Relaxed structures: In2Si2O7

In In2Si2O7, a fraction x of the In atoms was replaced by Al. Every composition used one cell of 11 atoms with 2 of these sites, and the atoms and the lattice relaxed.

In2Si2O7 (C2/m), relaxed in r2SCAN+D4 (VASP):
{"group": "C2/m", "cell": {"a": 6.645, "b": 8.62, "c": 4.707, "beta": 102.72}, "sites": [["In", "4g", 0, 0.3073, 0], ["O", "2c", 0, 0, 0.5], ["O", "4i", 0.1102, 0.5, 0.2825], ["O", "8j", 0.2352, 0.1561, 0.2193], ["Si", "4i", 0.2205, 0, 0.4108]]}

In2Si2O7 (C2/m), relaxed in AM05 (SIESTA):
{"group": "C2/m", "cell": {"a": 6.648, "b": 8.708, "c": 4.744, "beta": 102.27}, "sites": [["In", "4g", 0, 0.3064, 0], ["O", "2c", 0, 0, 0.5], ["O", "4i", 0.105, 0.5, 0.2827], ["O", "8j", 0.2376, 0.1579, 0.2216], ["Si", "4i", 0.2241, 0, 0.4105]]}

AlInSi2O7 (C2), relaxed in r2SCAN+D4 (VASP):
{"group": "C2", "cell": {"a": 6.39, "b": 8.152, "c": 4.587, "beta": 102.57}, "sites": [["Al", "2a", 0, 0.3214, 0], ["In", "2a", 0, 0.708, 0], ["O", "2b", 0, 0.9343, 0.5], ["O", "4c", 0.1085, 0.5033, 0.2715], ["O", "4c", 0.1892, 0.1689, 0.2292], ["O", "4c", 0.2337, 0.3478, 0.8042], ["Si", "4c", 0.2192, 0.9981, 0.4109]]}

AlInSi2O7 (C2), relaxed in AM05 (SIESTA):
{"group": "C2", "cell": {"a": 6.398, "b": 8.247, "c": 4.617, "beta": 102.23}, "sites": [["Al", "2a", 0, 0.3212, 0], ["In", "2a", 0, 0.7082, 0], ["O", "2b", 0, 0.9354, 0.5], ["O", "4c", 0.1052, 0.5023, 0.2708], ["O", "4c", 0.193, 0.1701, 0.2291], ["O", "4c", 0.2324, 0.346, 0.8011], ["Si", "4c", 0.2215, 0.9993, 0.4102]]}

Al2Si2O7 (C2/m), relaxed in r2SCAN+D4 (VASP):
{"group": "C2/m", "cell": {"a": 5.964, "b": 7.961, "c": 4.621, "beta": 103.62}, "sites": [["Al", "4g", 0, 0.3135, 0], ["O", "2c", 0, 0, 0.5], ["O", "4i", 0.0857, 0.5, 0.2666], ["O", "8j", 0.2316, 0.1708, 0.2036], ["Si", "4i", 0.2352, 0, 0.4]]}
